Relaxed structures: GePbCSn

In GePbCSn, every Ge atom was replaced by Ti, Ta or Pt. Each began in the structure of GePbCSn, and the atoms and the lattice relaxed within its symmetry.

TiPbCSn (P3m1), spin-polarized, unstable to distortion according to a learned potential, relaxed in rev-vdW-DF2 (VASP):
{"group": "P3m1", "cell": {"a": 3.433, "c": 16.376}, "sites": [["C", "1a", 0, 0, 0.23], ["C", "1c", "2/3", "1/3", 0.0484], ["Pb", "1b", "1/3", "2/3", 0.9791], ["Pb", "1c", "2/3", "1/3", 0.6604], ["Sn", "1a", 0, 0, 0.3614], ["Sn", "1c", "2/3", "1/3", 0.1787], ["Ti", "1b", "1/3", "2/3", 0.8041], ["Ti", "1c", "2/3", "1/3", 0.49]]}

TaPbCSn (P3m1), unstable to distortion according to a learned potential, relaxed in rev-vdW-DF2 (VASP):
{"group": "P3m1", "cell": {"a": 3.352, "c": 16.635}, "sites": [["C", "1a", 0, 0, 0.2307], ["C", "1c", "2/3", "1/3", 0.05], ["Pb", "1b", "1/3", "2/3", 0.9787], ["Pb", "1c", "2/3", "1/3", 0.661], ["Sn", "1a", 0, 0, 0.3589], ["Sn", "1c", "2/3", "1/3", 0.1773], ["Ta", "1b", "1/3", "2/3", 0.8069], ["Ta", "1c", "2/3", "1/3", 0.4885]]}

PtPbCSn (P3m1), held on the lattice of GePbCSn, relaxed in rev-vdW-DF2 (VASP):
{"group": "P3m1", "cell": {"a": 3.638, "c": 16.141}, "sites": [["C", "1a", 0, 0, 0.2268], ["C", "1c", "2/3", "1/3", 0.0426], ["Pb", "1b", "1/3", "2/3", 0.9802], ["Pb", "1c", "2/3", "1/3", 0.6972], ["Pt", "1b", "1/3", "2/3", 0.8071], ["Pt", "1c", "2/3", "1/3", 0.4565], ["Sn", "1a", 0, 0, 0.3639], ["Sn", "1c", "2/3", "1/3", 0.1775]]}
